Relaxed structures: CdSb

Films of CdSb were cut with (001) or (010) faces. Each has the bulk's composition, and bare surfaces. The in-plane lattice was held at the bulk's, and all atoms relaxed.

The (001) surface of CdSb (Pbca), 8.5 Å film, relaxed in r2SCAN (VASP):
16
Lattice="6.5423 0 0 0 8.326 0 0 0 19.5398" pbc="T T F"
Sb 0.84 3.686 6.556
Sb 2.431 7.849 6.556
Cd 0.101 1.103 7.264
Cd 3.17 5.266 7.264
Sb 4.158 0.646 8.519
Sb 5.655 4.809 8.519
Cd 2.45 2.891 8.904
Cd 0.821 7.054 8.904
Cd 5.721 2.891 10.636
Cd 4.093 7.054 10.636
Sb 0.887 0.646 11.02
Sb 2.384 4.809 11.02
Cd 3.372 1.103 12.276
Cd 6.441 5.266 12.276
Sb 4.112 3.686 12.984
Sb 5.702 7.849 12.984
